Relaxed structures: Bi2O2ClBr

Biaxial strain was applied to a sheet of Bi2O2ClBr in its plane. Positive strain is tensile. Only the atoms relaxed in the strained cells.

A sheet of Bi2O2ClBr, relaxed in r2SCAN (VASP):
6
Lattice="3.8924 0 0 0 3.8924 0 0 0 18.41" pbc="T T F"
Br 1.946 1.946 6.447
Bi 0 0 8.057
O 1.946 0 9.32
O 0 1.946 9.32
Bi 1.946 1.946 10.583
Cl 0 0 11.965

A sheet of Bi2O2ClBr, relaxed in PBEsol (Quantum ESPRESSO):
6
Lattice="3.8716 0 0 0 3.8716 0 0 0 18.41" pbc="T T F"
Br 1.936 1.936 6.47
Bi 0 0 8.049
O 1.936 0 9.32
O 0 1.936 9.32
Bi 1.936 1.936 10.589
Cl 0 0 11.944

A sheet of Bi2O2ClBr, relaxed in LDA (VASP):
6
Lattice="3.8385 0 0 0 3.8385 0 0 0 18.41" pbc="T T F"
Br 1.919 1.919 6.5
Bi 0 0 8.055
O 1.919 0 9.321
O 0 1.919 9.321
Bi 1.919 1.919 10.587
Cl 0 0 11.908

A sheet of Bi2O2ClBr, -2% biaxial strain in its plane, relaxed in r2SCAN (VASP):
6
Lattice="3.8146 0 0 0 3.8146 0 0 0 18.41" pbc="T T F"
Br 1.907 1.907 6.377
Bi 0 0 8.029
O 1.907 0 9.321
O 0 1.907 9.321
Bi 1.907 1.907 10.612
Cl 0 0 12.032

A sheet of Bi2O2ClBr, -2% biaxial strain in its plane, relaxed in PBEsol (Quantum ESPRESSO):
6
Lattice="3.7942 0 0 0 3.7942 0 0 0 18.41" pbc="T T F"
Br 1.897 1.897 6.398
Bi 0 0 8.022
O 1.897 0 9.321
O 0 1.897 9.321
Bi 1.897 1.897 10.619
Cl 0 0 12.013

A sheet of Bi2O2ClBr, -2% biaxial strain in its plane, relaxed in LDA (CP2K):
6
Lattice="3.7847 0 0 0 3.7847 0 0 0 18.41" pbc="T T F"
Br 1.892 1.892 6.406
Bi 0 0 8.025
O 1.892 0 9.322
O 0 1.892 9.322
Bi 1.892 1.892 10.619
Cl 0 0 11.999

A sheet of Bi2O2ClBr, -1% biaxial strain in its plane, relaxed in r2SCAN (VASP):
6
Lattice="3.8536 0 0 0 3.8536 0 0 0 18.41" pbc="T T F"
Br 1.927 1.927 6.412
Bi 0 0 8.043
O 1.927 0 9.321
O 0 1.927 9.321
Bi 1.927 1.927 10.598
Cl 0 0 11.999

A sheet of Bi2O2ClBr, -1% biaxial strain in its plane, relaxed in PBEsol (Quantum ESPRESSO):
6
Lattice="3.8329 0 0 0 3.8329 0 0 0 18.41" pbc="T T F"
Br 1.916 1.916 6.434
Bi 0 0 8.035
O 1.916 0 9.32
O 0 1.916 9.32
Bi 1.916 1.916 10.604
Cl 0 0 11.978

A sheet of Bi2O2ClBr, -1% biaxial strain in its plane, relaxed in LDA (CP2K):
6
Lattice="3.8233 0 0 0 3.8233 0 0 0 18.41" pbc="T T F"
Br 1.912 1.912 6.443
Bi 0 0 8.038
O 1.912 0 9.321
O 0 1.912 9.321
Bi 1.912 1.912 10.606
Cl 0 0 11.963

A sheet of Bi2O2ClBr, +1% biaxial strain in its plane, relaxed in r2SCAN (VASP):
6
Lattice="3.9314 0 0 0 3.9314 0 0 0 18.41" pbc="T T F"
Br 1.966 1.966 6.481
Bi 0 0 8.071
O 1.966 0 9.32
O 0 1.966 9.32
Bi 1.966 1.966 10.568
Cl 0 0 11.934

A sheet of Bi2O2ClBr, +1% biaxial strain in its plane, relaxed in PBEsol (Quantum ESPRESSO):
6
Lattice="3.9103 0 0 0 3.9103 0 0 0 18.41" pbc="T T F"
Br 1.955 1.955 6.506
Bi 0 0 8.064
O 1.955 0 9.319
O 0 1.955 9.319
Bi 1.955 1.955 10.574
Cl 0 0 11.91

A sheet of Bi2O2ClBr, +1% biaxial strain in its plane, relaxed in LDA (CP2K):
6
Lattice="3.9005 0 0 0 3.9005 0 0 0 18.41" pbc="T T F"
Br 1.95 1.95 6.516
Bi 0 0 8.066
O 1.95 0 9.321
O 0 1.95 9.321
Bi 1.95 1.95 10.577
Cl 0 0 11.892

A sheet of Bi2O2ClBr, +2% biaxial strain in its plane, relaxed in r2SCAN (VASP):
6
Lattice="3.9703 0 0 0 3.9703 0 0 0 18.41" pbc="T T F"
Br 1.985 1.985 6.514
Bi 0 0 8.086
O 1.985 0 9.319
O 0 1.985 9.319
Bi 1.985 1.985 10.552
Cl 0 0 11.902

A sheet of Bi2O2ClBr, +2% biaxial strain in its plane, relaxed in PBEsol (Quantum ESPRESSO):
6
Lattice="3.949 0 0 0 3.949 0 0 0 18.41" pbc="T T F"
Br 1.975 1.975 6.541
Bi 0 0 8.079
O 1.975 0 9.319
O 0 1.975 9.319
Bi 1.975 1.975 10.558
Cl 0 0 11.877

A sheet of Bi2O2ClBr, +2% biaxial strain in its plane, relaxed in LDA (VASP):
6
Lattice="3.9152 0 0 0 3.9152 0 0 0 18.41" pbc="T T F"
Br 1.958 1.958 6.575
Bi 0 0 8.085
O 1.958 0 9.32
O 0 1.958 9.32
Bi 1.958 1.958 10.555
Cl 0 0 11.839
